Relaxed structures: Ti2FeIr2PdZnGa

A uniaxial stress strained Ti2FeIr2PdZnGa along [100]. Positive strain is tensile. Indices refer to the conventional cell of the ordered crystal (I212121). On the tetragonal axes of the simpler crystal in which Ga and Zn aren't told apart, [100] is of the type <110>. The atoms and the rest of the lattice relaxed, so that the only stress is the imposed one.

Ti2FeIr2PdZnGa (I212121), spin-polarized, relaxed in PBEsol:
{"group": "I2_12_12_1", "cell": {"a": 5.819, "b": 5.819, "c": 12.863}, "sites": [["Fe", "4b", 0.25, 0.499, 0], ["Ga", "4c", 0, 0.25, 0.8783], ["Ir", "4a", 0.2484, 0.5, 0.75], ["Ir", "4b", 0.25, 0.0008, 0], ["Pd", "4a", 0.248, 0, 0.25], ["Ti", "4c", 0, 0.25, 0.1171], ["Ti", "4c", 0, 0.25, 0.6174], ["Zn", "4c", 0, 0.25, 0.3783]]}

Ti2FeIr2PdZnGa (I212121), -2.4% uniaxial strain along [100], spin-polarized, relaxed in PBEsol:
{"group": "I2_12_12_1", "cell": {"a": 5.68, "b": 5.808, "c": 13.103}, "sites": [["Fe", "4a", 0.2499, 0.5, 0.75], ["Ga", "4c", 0, 0.25, 0.8715], ["Ir", "4a", 0.25, 0, 0.25], ["Ir", "4b", 0.25, 0.4986, 0], ["Pd", "4b", 0.25, 0.0022, 0.5], ["Ti", "4c", 0, 0.25, 0.1324], ["Ti", "4c", 0, 0.25, 0.6332], ["Zn", "4c", 0, 0.25, 0.3719]]}

Ti2FeIr2PdZnGa (I212121), -2.4% uniaxial strain along [100], spin-polarized, relaxed in r2SCAN:
{"group": "I2_12_12_1", "cell": {"a": 5.718, "b": 5.838, "c": 13.23}, "sites": [["Fe", "4a", 0.2495, 0, 0.25], ["Ga", "4c", 0, 0.25, 0.6283], ["Ir", "4a", 0.2496, 0.5, 0.75], ["Ir", "4b", 0.25, 0.0021, 0.5], ["Pd", "4b", 0.25, 0.4973, 0], ["Ti", "4c", 0, 0.25, 0.3685], ["Ti", "4c", 0, 0.25, 0.8677], ["Zn", "4c", 0, 0.25, 0.1279]]}

Ti2FeIr2PdZnGa (I212121), -1.2% uniaxial strain along [100], spin-polarized, relaxed in PBEsol:
{"group": "I2_12_12_1", "cell": {"a": 5.749, "b": 5.816, "c": 12.977}, "sites": [["Fe", "4a", 0.2495, 0.5, 0.75], ["Ga", "4c", 0, 0.25, 0.8716], ["Ir", "4a", 0.2496, 0, 0.75], ["Ir", "4b", 0.25, 0.4985, 0], ["Pd", "4b", 0.25, 0.0021, 0.5], ["Ti", "4c", 0, 0.25, 0.1325], ["Ti", "4c", 0, 0.25, 0.6331], ["Zn", "4c", 0, 0.25, 0.3718]]}

Ti2FeIr2PdZnGa (I212121), -1.2% uniaxial strain along [100], spin-polarized, relaxed in r2SCAN:
{"group": "I2_12_12_1", "cell": {"a": 5.788, "b": 5.853, "c": 13.072}, "sites": [["Fe", "4a", 0.2499, 0.5, 0.25], ["Ga", "4c", 0, 0.25, 0.3716], ["Ir", "4a", 0.2494, 0, 0.25], ["Ir", "4b", 0.25, 0.4977, 0.5], ["Pd", "4b", 0.25, 0.0026, 0], ["Ti", "4c", 0, 0.25, 0.1324], ["Ti", "4c", 0, 0.25, 0.6318], ["Zn", "4c", 0, 0.25, 0.8719]]}

Ti2FeIr2PdZnGa (I212121), +1.2% uniaxial strain along [100], spin-polarized, relaxed in PBEsol:
{"group": "I2_12_12_1", "cell": {"a": 5.828, "b": 5.889, "c": 12.726}, "sites": [["Fe", "4b", 0.25, 0.4985, 0], ["Ga", "4c", 0, 0.25, 0.8781], ["Ir", "4a", 0.2482, 0.5, 0.75], ["Ir", "4b", 0.25, 0.0013, 0], ["Pd", "4a", 0.248, 0, 0.25], ["Ti", "4c", 0, 0.25, 0.1175], ["Ti", "4c", 0, 0.25, 0.6174], ["Zn", "4c", 0, 0.25, 0.3784]]}

Ti2FeIr2PdZnGa (I212121), +1.2% uniaxial strain along [100], spin-polarized, relaxed in r2SCAN:
{"group": "I2_12_12_1", "cell": {"a": 5.863, "b": 5.929, "c": 12.83}, "sites": [["Fe", "4b", 0.25, 0.4991, 0], ["Ga", "4c", 0, 0.25, 0.8783], ["Ir", "4a", 0.2475, 0.5, 0.75], ["Ir", "4b", 0.25, 0.0012, 0], ["Pd", "4a", 0.2473, 0, 0.25], ["Ti", "4c", 0, 0.25, 0.1177], ["Ti", "4c", 0, 0.25, 0.618], ["Zn", "4c", 0, 0.25, 0.3784]]}

Ti2FeIr2PdZnGa (I212121), +2.4% uniaxial strain along [100], spin-polarized, relaxed in PBEsol:
{"group": "I2_12_12_1", "cell": {"a": 5.866, "b": 5.959, "c": 12.491}, "sites": [["Fe", "4b", 0.25, 0.4981, 0], ["Ga", "4c", 0, 0.25, 0.8777], ["Ir", "4a", 0.2479, 0.5, 0.75], ["Ir", "4b", 0.25, 0.0018, 0], ["Pd", "4a", 0.248, 0, 0.25], ["Ti", "4c", 0, 0.25, 0.1184], ["Ti", "4c", 0, 0.25, 0.6178], ["Zn", "4c", 0, 0.25, 0.3782]]}

Ti2FeIr2PdZnGa (I212121), +2.4% uniaxial strain along [100], spin-polarized, relaxed in r2SCAN (doubtful):
{"group": "I2_12_12_1", "cell": {"a": 5.882, "b": 5.999, "c": 12.667}, "sites": [["Fe", "4b", 0.25, 0.4988, 0], ["Ga", "4c", 0, 0.25, 0.8781], ["Ir", "4a", 0.2472, 0.5, 0.75], ["Ir", "4b", 0.25, 0.0014, 0], ["Pd", "4a", 0.2473, 0, 0.25], ["Ti", "4c", 0, 0.25, 0.1179], ["Ti", "4c", 0, 0.25, 0.618], ["Zn", "4c", 0, 0.25, 0.3784]]}

Ti2FeIr2PdZnGa (I212121), +2.4% uniaxial strain along [100], other dimensions held, spin-polarized, relaxed in PBEsol:
{"group": "I2_12_12_1", "cell": {"a": 5.819, "b": 5.959, "c": 12.862}, "sites": [["Fe", "4b", 0.25, 0.0018, 0], ["Ga", "4c", 0, 0.25, 0.122], ["Ir", "4a", 0.2481, 0, 0.25], ["Ir", "4b", 0.25, 0.4985, 0], ["Pd", "4a", 0.2477, 0.5, 0.75], ["Ti", "4c", 0, 0.25, 0.3828], ["Ti", "4c", 0, 0.25, 0.8827], ["Zn", "4c", 0, 0.25, 0.6216]]}

Ti2FeIr2PdZnGa (I212121), +2.4% uniaxial strain along [100], other dimensions held, spin-polarized, relaxed in r2SCAN (doubtful):
{"group": "I2_12_12_1", "cell": {"a": 5.858, "b": 5.999, "c": 12.951}, "sites": [["Fe", "4b", 0.25, 0.0007, 0], ["Ga", "4c", 0, 0.25, 0.1221], ["Ir", "4a", 0.2473, 0, 0.25], ["Ir", "4b", 0.25, 0.4986, 0], ["Pd", "4a", 0.247, 0.5, 0.75], ["Ti", "4c", 0, 0.25, 0.3819], ["Ti", "4c", 0, 0.25, 0.8822], ["Zn", "4c", 0, 0.25, 0.6218]]}
